Relaxed structures: BaSrHf2S6

In BaSrHf2S6, every Hf atom was replaced by Ge, Zr or Sn. Each began in the structure of BaSrHf2S6, and the atoms and the lattice relaxed within its symmetry.

BaSrGe2S6 (P-6m2), unstable to distortion according to a learned potential, relaxed in PBEsol (VASP):
{"group": "P-6m2", "cell": {"a": 6.608, "c": 5.892}, "sites": [["Ba", "1c", "1/3", "2/3", 0], ["Ge", "2i", "2/3", "1/3", 0.2492], ["S", "3j", 0.3361, 0.1681, 0], ["S", "3k", 0.5024, 0.0049, 0.5], ["Sr", "1b", 0, 0, 0.5]]}

BaSrGe2S6 (P-6m2), held on the lattice of BaSrHf2S6, relaxed in PBEsol (VASP):
{"group": "P-6m2", "cell": {"a": 6.714, "c": 6.072}, "sites": [["Ba", "1c", "1/3", "2/3", 0], ["Ge", "2i", "2/3", "1/3", 0.2493], ["S", "3j", 0.3432, 0.1716, 0], ["S", "3k", 0.5057, 0.0114, 0.5], ["Sr", "1b", 0, 0, 0.5]]}
